Crystal record: Ca8ZnCd3Si4 (Pm-3m)

Ca8ZnCd3Si4 was modelled from Ca2HgSn (Fm-3m) by replacing Hg by Zn, then replacing Sn by Si, then replacing 75% of the Zn by Cd in an ordered pattern.

Method
We optimised the atoms and lattice with plane-wave r2SCAN in VASP, keeping the symmetry. For comparison we relaxed it with PBEsol (VASP) and the machine-learned potential PET-OMat-S.

Computing times, on virtual CPUs of a shared AMD EPYC server
Method | k-points | One run
r2SCAN (VASP) | 5×5×5 | 4.2 min on 12 CPUs
PBEsol (VASP) | 5×5×5 | 3.6 min on 2 CPUs
MS-PBEl (VASP) | 5×5×5 | 8.3 min on 6 CPUs
HSE06 (VASP) | 3×3×3 | 14 min on 16 CPUs
PET-OMat-S | n/a | under 1 s on 1 CPU
One run is the wall time to compute the 16-atom cell from scratch, at fixed geometry with those k-points, plus any analysis of its bands, orbitals and charges, which differs between methods.

Structure
The crystal is cubic (Pm-3m). Its primitive cell in extended XYZ format, in Å:
16
Lattice="0 7.3298 0 0 0 7.3298 7.3298 0 0" pbc="T T T"
Ca 1.81 1.855 1.855
Ca 5.519 1.855 5.475
Ca 5.519 5.475 1.855
Ca 1.81 5.475 5.475
Ca 5.519 5.475 5.475
Ca 1.81 5.475 1.855
Ca 1.81 1.855 5.475
Ca 5.519 1.855 1.855
Si 3.665 3.665 3.665
Si 0 3.665 0
Si 0 0 3.665
Si 3.665 0 0
Cd 0 0 0
Cd 3.665 0 3.665
Cd 3.665 3.665 0
Zn 0 3.665 3.665

Properties
Property | r2SCAN | PBEsol | PET-OMat-S
Formation energy (eV/atom) | −0.389 | −0.383 | −0.351
Volume per atom (Å³) | 24.61 | 23.73 | 25.10
Bulk modulus (GPa) | n/a | n/a | 38

It has no band gap in r2SCAN.

Stability
At 0 K, PET-OMat-S finds no imaginary vibration at the zone centre.